Relaxed structures: GaAl4P5

In GaAl4P5, a fraction x of the P atoms was replaced by N. Every composition used one cell of 10 atoms with 5 of these sites, and the atoms and the lattice relaxed.

GaAl4P4N (P1), relaxed in PBEsol:
10
Lattice="-1.0699 2.3957 -5.8455 -1.0724 2.3907 5.844 6.4094 -0.0078 -0.0014" pbc="T T T"
Al -0.311 2.978 -3.577
P -0.063 1.413 -1.807
Al 2.141 0.947 -1.167
P 3.253 2.911 -0.54
Ga 5.365 2.192 0.182
P -0.037 4.28 0.672
Al 2.259 4.116 1.245
N 5.338 0.928 1.78
P 2.178 2.388 2.846
Al 4.418 1.736 3.272

GaAl4P2N3 (C2), relaxed in PBEsol:
{"group": "C2", "cell": {"a": 10.574, "b": 4.812, "c": 7.568, "beta": 134.16}, "sites": [["Al", "4c", 0.0585, 0.0053, 0.7458], ["Al", "4c", 0.1851, 0.534, 0.5631], ["Ga", "2a", 0, 0.4166, 0], ["N", "2b", 0, 0.7539, 0.5], ["N", "4c", 0.1171, 0.2476, 0.3289], ["P", "4c", 0.1979, 0.7528, 0.1028]]}

GaAl4PN4 (P1), relaxed in PBEsol:
10
Lattice="-0.9606 2.1243 -5.118 -0.9279 2.1146 5.1081 5.618 -0.0211 0.0179" pbc="T T T"
Al -0.059 2.736 -3.272
P -0.004 1.253 -1.55
Al 2.137 0.757 -0.974
N 2.727 2.512 -0.452
Ga 4.577 2.253 0.19
N 0.073 3.886 0.553
Al 1.87 3.375 1.034
N 4.63 0.779 1.55
N 1.897 2.11 2.496
Al 3.618 1.414 3.03
